Computed properties of AgGaSTe (R3m)

This crystal was modelled from LiGaSTe (R3m; itself made from Zn2SSe by substitution) by replacing Li by Ag.

How was it computed?
We optimised the atoms and lattice with plane-wave PBEsol in VASP, keeping the symmetry. For comparison we relaxed it with the machine-learned potential PET-MAD-S 1.6+D3(BJ).

Computing times, on virtual CPUs of a shared server
Method | k-points | One run
PBEsol (VASP) | 8×8×8 | 1.8 min on 1 CPU
MS2 (VASP) | 8×8×8 | 6.4 min on 1 CPU
PET-MAD-S 1.6+D3(BJ) | n/a | under 1 s on 1 CPU
One run is the wall time to compute the 4-atom cell from scratch, at fixed geometry with those k-points, plus any analysis of its bands, orbitals and charges, which differs between methods.

The formation energy's elemental references include the S8 molecule.

Where are the atoms?
The crystal is trigonal, R3m (No. 160, hexagonal axes), with a = 4.188 Å, c = 20.173 Å. Its sites are Ag 3a (0, 0, 0.5163); S 3a (0, 0, 0.8746); Ga 3a (0, 0, 0.9833); Te 3a (0, 0, 0.3758). Ga has 1 S at 2.19 and 3 Te at 2.70 Å; Ag has 3 S at 2.47 and 1 Te at 2.84 Å.

What does the calculation predict?
Property | Method and value
Formation energy (eV/atom) | PBEsol gives −0.302, PET-MAD-S 1.6+D3(BJ) gives −0.422
Volume per atom (Å³) | PBEsol gives 25.53, PET-MAD-S 1.6+D3(BJ) gives 25.93
Bulk modulus (GPa) | PET-MAD-S 1.6+D3(BJ) gives 48

It has no band gap in PBEsol.

What is known of its stability?
At 0 K, PET-MAD-S 1.6+D3(BJ) finds a vibration that is very soft or unstable.